Relaxed structures from a DFT study of ZnO (P63mc) with H on 2.78% of the O sites (1.2×10²¹ cm⁻³); periodic array of neutral dopants, at the undoped r2SCAN lattice

They can include metastable forms, forms that only their symmetry keeps from distorting, and reference structures, such as a clean host or a free molecule. Many lattices were held, and may come from another functional.

A doped cell (1 H, 35 O and 36 Zn atoms), relaxed in r2SCAN on the undoped crystal's lattice:
72
Lattice="9.7064 0 0 4.8532 8.406 0 0 0 10.4233" pbc="T T T"
Zn 3.235 1.868 0.003
Zn 6.472 1.869 0.004
Zn 9.705 1.869 0.004
Zn 4.855 4.671 0.004
Zn 11.323 4.671 0.004
Zn 6.471 7.47 0.004
Zn 9.706 7.47 0.004
Zn 12.942 7.472 0.052
O 3.235 1.868 1.977
O 6.48 1.864 1.979
O 9.697 1.864 1.979
O 4.854 4.68 1.979
O 8.089 4.67 1.966
O 11.323 4.68 1.979
O 6.463 7.466 1.979
O 9.715 7.466 1.979
O 12.942 7.472 2.015
Zn 1.618 0.934 2.593
Zn 4.853 0.934 2.593
Zn 8.089 0.941 2.628
Zn 3.235 3.735 2.593
Zn 6.474 3.738 2.593
Zn 9.704 3.738 2.593
Zn 4.859 6.534 2.628
Zn 8.089 6.535 2.593
Zn 11.318 6.534 2.628
O 1.617 0.934 4.576
O 4.854 0.934 4.576
O 8.089 0.918 4.629
O 3.235 3.736 4.576
O 6.472 3.736 4.578
O 9.706 3.736 4.578
O 4.839 6.546 4.629
O 8.089 6.537 4.578
O 11.338 6.546 4.629
Zn 3.235 1.868 5.196
Zn 6.455 1.876 5.197
Zn 9.722 1.876 5.197
Zn 4.853 4.652 5.197
Zn 8.089 4.67 5.2
Zn 11.325 4.652 5.197
Zn 6.486 7.481 5.197
Zn 9.691 7.481 5.197
Zn 12.942 7.472 5.181
O 6.478 1.846 7.184
O 9.7 1.846 7.184
O 3.235 1.868 7.179
O 4.837 4.687 7.184
O 8.089 4.67 7.183
O 11.34 4.687 7.184
O 6.448 7.477 7.184
O 9.729 7.477 7.184
H 12.942 7.472 7.195
Zn 1.631 0.941 7.831
Zn 4.84 0.941 7.831
Zn 8.089 0.988 7.829
Zn 3.235 3.721 7.831
Zn 6.47 3.736 7.809
Zn 9.707 3.736 7.809
Zn 4.9 6.511 7.829
Zn 8.089 6.539 7.809
Zn 11.277 6.511 7.829
O 1.614 0.932 9.799
O 4.857 0.932 9.799
O 8.089 0.91 9.768
O 3.235 3.74 9.799
O 6.468 3.734 9.782
O 9.71 3.734 9.782
O 4.833 6.55 9.768
O 8.089 6.542 9.782
O 11.345 6.55 9.768
Zn 8.089 4.67 10.413

A doped cell (1 H, 35 O and 36 Zn atoms), relaxed in r2SCAN on the undoped crystal's lattice:
72
Lattice="9.7064 0 0 4.8532 8.406 0 0 0 10.4233" pbc="T T T"
Zn 3.233 1.867 0.001
Zn 11.319 4.654 0.027
Zn 9.69 7.476 0.027
Zn 12.938 7.47 0.044
O 3.237 1.869 1.975
O 6.483 1.865 1.974
O 9.698 1.864 1.974
O 4.856 4.682 1.974
O 8.089 4.67 1.965
O 11.324 4.679 1.996
O 6.463 7.467 1.974
O 9.714 7.467 1.996
O 12.941 7.472 2.009
Zn 1.619 0.935 2.59
Zn 4.856 0.941 2.596
Zn 8.09 0.94 2.625
Zn 3.243 3.735 2.596
Zn 6.474 3.738 2.592
Zn 9.7 3.734 2.596
Zn 4.859 6.536 2.625
Zn 8.084 6.534 2.596
Zn 11.323 6.537 2.636
O 1.623 0.937 4.572
O 4.859 0.938 4.578
O 8.093 0.922 4.622
O 3.242 3.739 4.578
O 6.476 3.739 4.578
O 9.709 3.739 4.58
O 4.845 6.548 4.622
O 8.092 6.539 4.58
O 11.348 6.552 4.641
Zn 3.24 1.871 5.196
Zn 6.463 1.878 5.199
Zn 9.725 1.876 5.194
Zn 4.858 4.658 5.199
Zn 8.092 4.672 5.202
Zn 11.33 4.656 5.193
Zn 6.487 7.484 5.194
Zn 9.697 7.484 5.193
Zn 12.954 7.479 5.199
O 6.489 1.841 7.186
O 9.701 1.839 7.179
O 3.242 1.872 7.179
O 4.839 4.699 7.186
O 8.09 4.671 7.185
O 11.333 4.665 7.182
O 6.443 7.482 7.179
O 9.707 7.482 7.182
H 13.037 7.527 7.164
Zn 1.636 0.944 7.824
Zn 4.848 0.946 7.833
Zn 8.098 0.944 7.81
Zn 3.243 3.725 7.833
Zn 6.469 3.735 7.806
Zn 9.695 3.711 7.809
Zn 4.866 6.541 7.81
Zn 8.061 6.54 7.809
Zn 11.149 6.437 7.887
O 1.613 0.931 9.793
O 4.855 0.928 9.801
O 8.086 0.905 9.758
O 3.232 3.74 9.801
O 6.465 3.733 9.78
O 9.707 3.731 9.783
O 4.826 6.55 9.758
O 8.085 6.541 9.783
O 11.329 6.541 9.796
Zn 6.474 1.867 10.421
Zn 9.7 1.863 10.421
Zn 4.854 4.673 10.421
Zn 8.085 4.668 10.412
Zn 6.463 7.469 10.421
